Relaxed structures: ScCo

Films of ScCo with (110) faces were cut to different thicknesses. Each has the bulk's composition, and bare surfaces. The in-plane lattice was held at the bulk's, and all atoms relaxed.

ScCo (Pm-3m), spin-polarized, relaxed in PBEsol:
{"group": "Pm-3m", "cell": {"a": 3.072}, "sites": [["Co", "1b", 0.5, 0.5, 0.5], ["Sc", "1a", 0, 0, 0]]}

The (110) surface of ScCo (Pm-3m), 6.5 Å film, spin-polarized, relaxed in r2SCAN:
6
Lattice="3.1386 0 0 0 4.4386 0 0 0 17.3441" pbc="T T F"
Sc 0 2.219 6.491
Co 1.569 0 6.568
Sc 0 0 8.672
Co 1.569 2.219 8.672
Co 1.569 0 10.776
Sc 0 2.219 10.853

The (110) surface of ScCo (Pm-3m), 6.5 Å film, spin-polarized, relaxed in PBEsol (doubtful):
6
Lattice="3.0717 0 0 0 4.344 0 0 0 17.3441" pbc="T T F"
Sc 0 2.172 6.459
Co 1.536 0 6.674
Sc 0 0 8.672
Co 1.536 2.172 8.672
Co 1.536 0 10.67
Sc 0 2.172 10.885

The (110) surface of ScCo (Pm-3m), 6.5 Å film, spin-polarized, relaxed in r2SCAN+rVV10:
6
Lattice="3.1264 0 0 0 4.4214 0 0 0 17.3441" pbc="T T F"
Sc 0 2.211 6.484
Co 1.563 0 6.579
Sc 0 0 8.672
Co 1.563 2.211 8.672
Co 1.563 0 10.765
Sc 0 2.211 10.86

The (110) surface of ScCo (Pm-3m), 8.7 Å film, spin-polarized, relaxed in r2SCAN:
8
Lattice="3.1386 0 0 0 4.4386 0 0 0 19.5161" pbc="T T F"
Sc 0 2.219 6.454
Co 1.569 0 6.568
Co 1.569 2.219 8.607
Sc 0 0 8.671
Sc 0 2.219 10.845
Co 1.569 0 10.909
Co 1.569 2.219 12.948
Sc 0 0 13.062

The (110) surface of ScCo (Pm-3m), 8.7 Å film, spin-polarized, relaxed in PBEsol (doubtful):
8
Lattice="3.0717 0 0 0 4.344 0 0 0 19.5161" pbc="T T F"
Sc 0 2.172 6.438
Co 1.536 0 6.703
Co 1.536 2.172 8.589
Sc 0 0 8.685
Sc 0 2.172 10.831
Co 1.536 0 10.927
Co 1.536 2.172 12.814
Sc 0 0 13.078

The (110) surface of ScCo (Pm-3m), 8.7 Å film, spin-polarized, relaxed in r2SCAN+rVV10:
8
Lattice="3.1264 0 0 0 4.4214 0 0 0 19.5161" pbc="T T F"
Sc 0 2.211 6.446
Co 1.563 0 6.567
Co 1.563 2.211 8.609
Sc 0 0 8.67
Sc 0 2.211 10.846
Co 1.563 0 10.907
Co 1.563 2.211 12.949
Sc 0 0 13.07

The (110) surface of ScCo (Pm-3m), 10.9 Å film, spin-polarized, relaxed in r2SCAN:
10
Lattice="3.1386 0 0 0 4.4386 0 0 0 21.6881" pbc="T T F"
Sc 0 2.219 6.418
Co 1.569 0 6.53
Sc 0 0 8.643
Co 1.569 2.219 8.596
Co 1.569 0 10.844
Sc 0 2.219 10.844
Sc 0 0 13.045
Co 1.569 2.219 13.093
Co 1.569 0 15.158
Sc 0 2.219 15.271

The (110) surface of ScCo (Pm-3m), 10.9 Å film, spin-polarized, relaxed in PBEsol (doubtful):
10
Lattice="3.0717 0 0 0 4.344 0 0 0 21.6881" pbc="T T F"
Sc 0 2.172 6.444
Co 1.536 0 6.711
Co 1.536 2.172 8.62
Sc 0 0 8.677
Co 1.536 0 10.844
Sc 0 2.172 10.844
Sc 0 0 13.011
Co 1.536 2.172 13.068
Co 1.536 0 14.977
Sc 0 2.172 15.244

The (110) surface of ScCo (Pm-3m), 10.9 Å film, spin-polarized, relaxed in r2SCAN+rVV10:
10
Lattice="3.1264 0 0 0 4.4214 0 0 0 21.6881" pbc="T T F"
Sc 0 2.211 6.426
Co 1.563 0 6.548
Co 1.563 2.211 8.602
Sc 0 0 8.65
Co 1.563 0 10.844
Sc 0 2.211 10.844
Sc 0 0 13.038
Co 1.563 2.211 13.086
Co 1.563 0 15.14
Sc 0 2.211 15.262

The (110) surface of ScCo (Pm-3m), 13.0 Å film, spin-polarized, relaxed in r2SCAN:
12
Lattice="3.1386 0 0 0 4.4386 0 0 0 23.8602" pbc="T T F"
Sc 0 2.219 6.411
Co 1.569 0 6.517
Sc 0 0 8.63
Co 1.569 2.219 8.566
Co 1.569 0 10.837
Sc 0 2.219 10.824
Sc 0 0 13.037
Co 1.569 2.219 13.023
Sc 0 2.219 15.23
Co 1.569 0 15.294
Co 1.569 2.219 17.343
Sc 0 0 17.449

The (110) surface of ScCo (Pm-3m), 13.0 Å film, spin-polarized, relaxed in PBEsol (doubtful):
12
Lattice="3.0717 0 0 0 4.344 0 0 0 23.8602" pbc="T T F"
Sc 0 2.172 6.442
Co 1.536 0 6.716
Co 1.536 2.172 8.618
Sc 0 0 8.677
Sc 0 2.172 10.83
Co 1.536 0 10.877
Sc 0 0 13.03
Co 1.536 2.172 12.983
Co 1.536 0 15.242
Sc 0 2.172 15.183
Co 1.536 2.172 17.144
Sc 0 0 17.418

The (110) surface of ScCo (Pm-3m), 13.0 Å film, spin-polarized, relaxed in r2SCAN+rVV10:
12
Lattice="3.1264 0 0 0 4.4214 0 0 0 23.8602" pbc="T T F"
Sc 0 2.211 6.419
Co 1.563 0 6.535
Sc 0 0 8.641
Co 1.563 2.211 8.579
Co 1.563 0 10.842
Sc 0 2.211 10.827
Sc 0 0 13.033
Co 1.563 2.211 13.019
Sc 0 2.211 15.219
Co 1.563 0 15.281
Co 1.563 2.211 17.325
Sc 0 0 17.441
